Tetragonal Th2FeSnN2As2 from first principles

Th2FeSnN2As2 was modelled from ThFeNAs (P4/nmm) by replacing 50% of the Fe by Sn in an ordered pattern.

How was it computed?
The geometry is from r2SCAN (VASP, 520 eV cutoff) under symmetry constraints. Values from PBEsol (VASP) and the machine-learned potential MACE-MPA-0 follow a separate relaxation.

Computing times, on virtual CPUs of a shared AMD EPYC server
Method | k-points | One run
r2SCAN (VASP) | 9×9×4 | 3.2 min on 16 CPUs
PBEsol (VASP) | 9×9×4 | 2.9 min on 4 CPUs
rSCAN (VASP) | 9×9×4 | 4.4 min on 16 CPUs
HSE12s (VASP) | 5×5×2 | 15 min on 16 CPUs
MACE-MPA-0 | n/a | under 1 s on 1 CPU
One run is the wall time to compute the 8-atom cell from scratch, at fixed geometry with those k-points, plus any analysis of its bands, orbitals and charges, which differs between methods.

r2SCAN tends to overstate a metal's moments. Optical values are for the mean permittivity over polarisations, from direct transitions, broadened by 0.1 eV or more, and lack excitons, local fields and phonons. They have a k-mesh of their own (14×14×6), which can leave them a few per cent off. Where d or f shells are partly filled, semilocal DFT can put their empty levels several eV too low, or make an insulator a metal, and the spectrum is then far off. The spins were started parallel, and another order may lie lower.

What does the calculation predict?
Method | Formation energy (eV/atom) | Spin moment per atom (μB) | Volume per atom (Å³) | Reflectance at 589 nm (%)
r2SCAN | −1.060 | 0.27 | 19.66 | 39.1
PBEsol | −0.962 | 0.24 | 18.58 | 43.2
MACE-MPA-0 | −0.905 | n/a | 19.35 | n/a

It has no band gap in r2SCAN. All-electron LDA in the program Elk has no result, as it failed a test of convergence. The hybrid HSE06 in the program VASP has no result, as it failed a test of convergence.

What is known of its stability?
At 0 K, MACE-MPA-0 finds it unstable, with imaginary vibration at the zone centre (down to 32i cm⁻¹).

Where are the atoms?
The crystal is tetragonal (P-4m2). Its primitive cell in JSON:
{"lattice_angstrom": [[0.0, -4.0491, 0.0], [4.0491, 0.0, 0.0], [0.0, 0.0, 9.5942]], "species": ["N", "N", "Sn", "Fe", "As", "As", "Th", "Th"], "fractional": [[0.0, 0.0, 0.5], [0.5, 0.5, 0.5], [0.0, 0.0, 0.0], [0.5, 0.5, 0.0], [0.0, 0.5, 0.8068], [0.5, 0.0, 0.1932], [0.0, 0.5, 0.3777], [0.5, 0.0, 0.6223]]}